Computed properties of LiTi2Se4 (Fd-3m)

LiTi2Se4 was derived from LiTi2S4 (Fd-3m) by replacing S by Se.

Structure relaxed by PBEsol in the program VASP. Relaxed separately: the machine-learned potential MACE-MPA-0.

Computing times, on virtual CPUs of a shared server
Method | k-points | One run
PBEsol (VASP) | 5×5×5 | 2.2 min on 4 CPUs
TPSS (VASP) | 5×5×5 | 26 min on 6 CPUs
MACE-MPA-0 | n/a | under 1 s on 1 CPU
One run is the wall time to compute the 14-atom cell from scratch, at fixed geometry with those k-points, plus any analysis of its bands, orbitals and charges, which differs between methods.

The density of states is a broadened average over interpolated bands, and can be 20% or more from the value at the Fermi level itself. The orbitals' densities at the program's own Fermi level add up to more than the PBEsol density of states. Two such values in three are over 10% too low, and some by half.

The crystal is cubic (Fd-3m). Its primitive cell in POSCAR format:
LiTi2Se4
1.0
0 5.2637 5.2637
5.2637 0 5.2637
5.2637 5.2637 0
Li Se Ti
2 8 4
Direct
0.25 0.25 0.25
0 0 0
0.3951 0.8683 0.8683
0.8683 0.8683 0.3951
0.8683 0.8683 0.8683
0.8549 0.3817 0.3817
0.3817 0.8549 0.3817
0.3817 0.3817 0.8549
0.8683 0.3951 0.8683
0.3817 0.3817 0.3817
0.125 0.625 0.625
0.625 0.625 0.125
0.625 0.625 0.625
0.625 0.125 0.625

Property | Method and value
Formation energy (eV/atom) | PBEsol gives −1.147, MACE-MPA-0 gives −1.154
Volume per atom (Å³) | PBEsol gives 20.83, MACE-MPA-0 gives 22.14
Bulk modulus (GPa) | MACE-MPA-0 gives 44
Density of states within 0.4 eV of E_F (states/eV per atom) | PBEsol gives 0.54

It has no band gap in PBEsol, and the states at the Fermi level are mainly Ti d. The tight-binding model GFN1-xTB disagrees on the density of states within 0.4 eV of E_F, giving 1.02 states/eV per atom.

At 0 K, MACE-MPA-0 finds it unstable, with imaginary vibration at the zone centre (down to 36i cm⁻¹).